Relaxed structures: MnAl2Si

In MnAl2Si, one Al atom in 16 was replaced by Fe, Zn or Sn. All runs used one cell of 32 atoms, in which the atoms and the lattice relaxed.

MnAl2Si (P63/mmc), relaxed in r2SCAN:
{"group": "P6_3/mmc", "cell": {"a": 3.97, "c": 7.943}, "sites": [["Al", "4f", "1/3", "2/3", 0.5799], ["Mn", "2c", "1/3", "2/3", 0.25], ["Si", "2b", 0, 0, 0.25]]}

MnAl2Si (P63/mmc), relaxed in HSE06:
{"group": "P6_3/mmc", "cell": {"a": 3.946, "c": 7.93}, "sites": [["Al", "4f", "1/3", "2/3", 0.079], ["Mn", "2d", "1/3", "2/3", 0.75], ["Si", "2b", 0, 0, 0.25]]}

MnAl2Si (P63/mmc), relaxed in HISS:
{"group": "P6_3/mmc", "cell": {"a": 3.92, "c": 7.887}, "sites": [["Al", "4f", "1/3", "2/3", 0.0789], ["Mn", "2d", "1/3", "2/3", 0.75], ["Si", "2b", 0, 0, 0.25]]}

Fe substituting for Al in MnAl2Si (P63/mmc), 1 in 16, spin-polarized, relaxed in r2SCAN (doubtful):
{"group": "P3m1", "cell": {"a": 7.965, "c": 7.912}, "sites": [["Al", "1a", 0, 0, 0.9201], ["Al", "1b", "1/3", "2/3", 0.0811], ["Al", "1b", "1/3", "2/3", 0.4216], ["Al", "3d", 0.0034, 0.5017, 0.9183], ["Al", "3d", 0.3165, 0.1583, 0.4259], ["Al", "3d", 0.3389, 0.1694, 0.0805], ["Al", "3d", 0.5032, 0.0064, 0.5764], ["Fe", "1a", 0, 0, 0.6027], ["Mn", "1a", 0, 0, 0.2487], ["Mn", "1b", "1/3", "2/3", 0.7468], ["Mn", "3d", 0.3333, 0.1666, 0.7496], ["Mn", "3d", 0.5005, 0.001, 0.2492], ["Si", "1c", "2/3", "1/3", 0.2598], ["Si", "1c", "2/3", "1/3", 0.7531], ["Si", "3d", 0.1664, 0.3328, 0.7405], ["Si", "3d", 0.1695, 0.339, 0.2482]]}

Fe substituting for Al in MnAl2Si (P63/mmc), 1 in 16, spin-polarized, relaxed in PBEsol:
{"group": "P3m1", "cell": {"a": 7.935, "c": 7.881}, "sites": [["Al", "1a", 0, 0, 0.0788], ["Al", "1a", 0, 0, 0.4232], ["Al", "1c", "2/3", "1/3", 0.9239], ["Al", "3d", 0.0057, 0.5029, 0.0792], ["Al", "3d", 0.1652, 0.3305, 0.9171], ["Al", "3d", 0.171, 0.342, 0.5749], ["Al", "3d", 0.5124, 0.0248, 0.4275], ["Fe", "1c", "2/3", "1/3", 0.6104], ["Mn", "1a", 0, 0, 0.7472], ["Mn", "1c", "2/3", "1/3", 0.2474], ["Mn", "3d", 0.1669, 0.3337, 0.2495], ["Mn", "3d", 0.5014, 0.0029, 0.7488], ["Si", "1b", "1/3", "2/3", 0.2638], ["Si", "1b", "1/3", "2/3", 0.7564], ["Si", "3d", 0.3308, 0.1654, 0.2458], ["Si", "3d", 0.3324, 0.1662, 0.7401]]}

Zn substituting for Al in MnAl2Si (P63/mmc), 1 in 16, relaxed in r2SCAN:
{"group": "P3m1", "cell": {"a": 7.926, "c": 7.97}, "sites": [["Al", "1a", 0, 0, 0.0805], ["Al", "1a", 0, 0, 0.4211], ["Al", "1c", "2/3", "1/3", 0.9165], ["Al", "3d", 0.1664, 0.3329, 0.9203], ["Al", "3d", 0.1677, 0.3354, 0.5798], ["Al", "3d", 0.5001, 0.0003, 0.0795], ["Al", "3d", 0.5034, 0.0069, 0.4224], ["Mn", "1a", 0, 0, 0.7498], ["Mn", "1c", "2/3", "1/3", 0.2427], ["Mn", "3d", 0.0015, 0.5007, 0.7526], ["Mn", "3d", 0.1667, 0.3333, 0.2509], ["Si", "1b", "1/3", "2/3", 0.2541], ["Si", "1b", "1/3", "2/3", 0.7546], ["Si", "3d", 0.3332, 0.1666, 0.2478], ["Si", "3d", 0.3334, 0.1667, 0.7487], ["Zn", "1c", "2/3", "1/3", 0.5746]]}

Zn substituting for Al in MnAl2Si (P63/mmc), 1 in 16, relaxed in PBEsol:
{"group": "P3m1", "cell": {"a": 7.925, "c": 7.958}, "sites": [["Al", "1a", 0, 0, 0.0801], ["Al", "1a", 0, 0, 0.4218], ["Al", "1c", "2/3", "1/3", 0.9167], ["Al", "3d", 0.0001, 0.5001, 0.0791], ["Al", "3d", 0.1663, 0.3325, 0.9207], ["Al", "3d", 0.168, 0.3359, 0.5791], ["Al", "3d", 0.5041, 0.0081, 0.4232], ["Mn", "1a", 0, 0, 0.7496], ["Mn", "1c", "2/3", "1/3", 0.2426], ["Mn", "3d", 0.0019, 0.501, 0.7526], ["Mn", "3d", 0.1666, 0.3333, 0.251], ["Si", "1b", "1/3", "2/3", 0.2551], ["Si", "1b", "1/3", "2/3", 0.7545], ["Si", "3d", 0.3332, 0.1666, 0.2477], ["Si", "3d", 0.334, 0.167, 0.7479], ["Zn", "1c", "2/3", "1/3", 0.5757]]}

Zn substituting for Al in MnAl2Si (P63/mmc), 1 in 16, relaxed in HSE06:
{"group": "P3m1", "cell": {"a": 7.878, "c": 7.963}, "sites": [["Al", "1a", 0, 0, 0.9179], ["Al", "1b", "1/3", "2/3", 0.0794], ["Al", "1b", "1/3", "2/3", 0.4219], ["Al", "3d", 0.0001, 0.5001, 0.921], ["Al", "3d", 0.3275, 0.1637, 0.4227], ["Al", "3d", 0.333, 0.1665, 0.0786], ["Al", "3d", 0.501, 0.002, 0.5792], ["Mn", "1a", 0, 0, 0.2419], ["Mn", "1b", "1/3", "2/3", 0.75], ["Mn", "3d", 0.0001, 0.5001, 0.2508], ["Mn", "3d", 0.3346, 0.1673, 0.753], ["Si", "1c", "2/3", "1/3", 0.2533], ["Si", "1c", "2/3", "1/3", 0.7552], ["Si", "3d", 0.1667, 0.3334, 0.2476], ["Si", "3d", 0.167, 0.334, 0.7494], ["Zn", "1a", 0, 0, 0.5738]]}

Zn substituting for Al in MnAl2Si (P63/mmc), 1 in 16, relaxed in HISS:
{"group": "P3m1", "cell": {"a": 7.828, "c": 7.916}, "sites": [["Al", "1a", 0, 0, 0.9192], ["Al", "1b", "1/3", "2/3", 0.0789], ["Al", "1b", "1/3", "2/3", 0.4219], ["Al", "3d", 0.328, 0.164, 0.4227], ["Al", "3d", 0.3327, 0.1664, 0.0788], ["Al", "3d", 0.5004, 0.0008, 0.9211], ["Al", "3d", 0.5011, 0.0021, 0.5789], ["Mn", "1a", 0, 0, 0.2423], ["Mn", "1b", "1/3", "2/3", 0.7502], ["Mn", "3d", 0.0002, 0.5001, 0.2504], ["Mn", "3d", 0.3328, 0.1664, 0.7529], ["Si", "1c", "2/3", "1/3", 0.2525], ["Si", "1c", "2/3", "1/3", 0.7559], ["Si", "3d", 0.1667, 0.3334, 0.2471], ["Si", "3d", 0.1677, 0.3355, 0.7502], ["Zn", "1a", 0, 0, 0.5726]]}

Sn substituting for Al in MnAl2Si (P63/mmc), 1 in 16, relaxed in r2SCAN:
{"group": "P3m1", "cell": {"a": 7.976, "c": 7.997}, "sites": [["Al", "1a", 0, 0, 0.9213], ["Al", "1b", "1/3", "2/3", 0.0789], ["Al", "1b", "1/3", "2/3", 0.417], ["Al", "3d", 0.0053, 0.5027, 0.5838], ["Al", "3d", 0.3298, 0.1649, 0.0799], ["Al", "3d", 0.3526, 0.1763, 0.4156], ["Al", "3d", 0.5025, 0.0049, 0.9219], ["Mn", "1a", 0, 0, 0.242], ["Mn", "1b", "1/3", "2/3", 0.7533], ["Mn", "3d", 0.3329, 0.1665, 0.7515], ["Mn", "3d", 0.5002, 0.0003, 0.2501], ["Si", "1c", "2/3", "1/3", 0.2375], ["Si", "1c", "2/3", "1/3", 0.7475], ["Si", "3d", 0.1672, 0.3344, 0.2478], ["Si", "3d", 0.1693, 0.3386, 0.7613], ["Sn", "1a", 0, 0, 0.5669]]}

Sn substituting for Al in MnAl2Si (P63/mmc), 1 in 16, relaxed in PBEsol:
{"group": "P3m1", "cell": {"a": 7.976, "c": 7.984}, "sites": [["Al", "1a", 0, 0, 0.9212], ["Al", "1b", "1/3", "2/3", 0.0784], ["Al", "1b", "1/3", "2/3", 0.4174], ["Al", "3d", 0.0058, 0.5029, 0.5834], ["Al", "3d", 0.3292, 0.1646, 0.0794], ["Al", "3d", 0.3531, 0.1765, 0.4163], ["Al", "3d", 0.5026, 0.0052, 0.9226], ["Mn", "1a", 0, 0, 0.2419], ["Mn", "1b", "1/3", "2/3", 0.7532], ["Mn", "3d", 0.3329, 0.1664, 0.7513], ["Mn", "3d", 0.5002, 0.0003, 0.2501], ["Si", "1c", "2/3", "1/3", 0.2366], ["Si", "1c", "2/3", "1/3", 0.747], ["Si", "3d", 0.1671, 0.3342, 0.2482], ["Si", "3d", 0.1692, 0.3384, 0.7613], ["Sn", "1a", 0, 0, 0.5666]]}

Sn substituting for Al in MnAl2Si (P63/mmc), 1 in 16, relaxed in HSE06:
{"group": "P3m1", "cell": {"a": 7.925, "c": 7.984}, "sites": [["Al", "1a", 0, 0, 0.9213], ["Al", "1b", "1/3", "2/3", 0.0773], ["Al", "1b", "1/3", "2/3", 0.4166], ["Al", "3d", 0.0063, 0.5032, 0.5831], ["Al", "3d", 0.3288, 0.1644, 0.0792], ["Al", "3d", 0.3541, 0.177, 0.4168], ["Al", "3d", 0.5031, 0.0061, 0.9229], ["Mn", "1a", 0, 0, 0.2415], ["Mn", "1b", "1/3", "2/3", 0.7535], ["Mn", "3d", 0.3325, 0.1663, 0.7518], ["Mn", "3d", 0.5003, 0.0006, 0.25], ["Si", "1c", "2/3", "1/3", 0.2363], ["Si", "1c", "2/3", "1/3", 0.7479], ["Si", "3d", 0.1673, 0.3346, 0.2473], ["Si", "3d", 0.1693, 0.3386, 0.762], ["Sn", "1a", 0, 0, 0.5661]]}

Sn substituting for Al in MnAl2Si (P63/mmc), 1 in 16, relaxed in HISS:
{"group": "P3m1", "cell": {"a": 7.873, "c": 7.942}, "sites": [["Al", "1a", 0, 0, 0.0764], ["Al", "1a", 0, 0, 0.4157], ["Al", "1c", "2/3", "1/3", 0.9211], ["Al", "3d", 0.0215, 0.5108, 0.4174], ["Al", "3d", 0.1631, 0.3263, 0.583], ["Al", "3d", 0.1701, 0.3402, 0.9231], ["Al", "3d", 0.5024, 0.0049, 0.0792], ["Mn", "1a", 0, 0, 0.7536], ["Mn", "1c", "2/3", "1/3", 0.2412], ["Mn", "3d", 0.1669, 0.3338, 0.2498], ["Mn", "3d", 0.5004, 0.0007, 0.7522], ["Si", "1b", "1/3", "2/3", 0.2356], ["Si", "1b", "1/3", "2/3", 0.7487], ["Si", "3d", 0.328, 0.164, 0.763], ["Si", "3d", 0.3318, 0.1659, 0.2464], ["Sn", "1c", "2/3", "1/3", 0.5657]]}
